HfZr2SiO8 (Amm2)

HfZr2SiO8 was built from HfZr2TiO8 (Amm2; itself made from HfO2 by substitution) by replacing Ti by Si.

Structure relaxed by PBE in the program VASP. Relaxed separately: the machine-learned potential MACE-MPA-0.

Computing times, on virtual CPUs of a shared server
Method | k-points | One run
PBE (VASP) | 7×5×5 | 3.5 min on 1 CPU
MACE-MPA-0 | n/a | under 1 s on 1 CPU
One run is the wall time to compute the 12-atom cell from scratch, at fixed geometry with those k-points, plus any analysis of its bands, orbitals and charges, which differs between methods.

A machine-learned potential finds that this structure, once disturbed, distorts and gains at least 55 meV per atom.

{"space_group": "Amm2 (No. 38)", "abc_angstrom": [3.653, 6.662, 10.949], "angles": [90, 90, 90], "sites": [["O", "4e", 0.5, 0.2119, 0.0702], ["O", "2a", 0, 0, 0.6498], ["O", "2a", 0, 0, 0.4137], ["O", "4e", 0.5, 0.2893, 0.3433], ["O", "2a", 0, 0, 0.1797], ["O", "2a", 0, 0, 0.9275], ["Si", "2b", 0.5, 0, 0.9751], ["Zr", "4d", 0, 0.2515, 0.2614], ["Hf", "2b", 0.5, 0, 0.5044]]}

Hf has 8 O at 2.05 to 2.61 Å; Zr has 5 O at 1.90 to 2.36 Å; Si has 6 O at 1.75 to 2.01 Å.

At 0 K, MACE-MPA-0 finds it unstable, with imaginary vibration at the zone centre (down to 61i cm⁻¹).

Property | Method and value
Band gap (eV) | PBE gives 3.52
Formation energy (eV/atom) | PBE gives −3.056, MACE-MPA-0 gives −3.172
Volume per atom (Å³) | PBE gives 11.10, MACE-MPA-0 gives 11.17
Harmonic-mean electron mass (m_e) | PBE gives 0.766

In PBE the gap is indirect; the valence edge is mainly O p.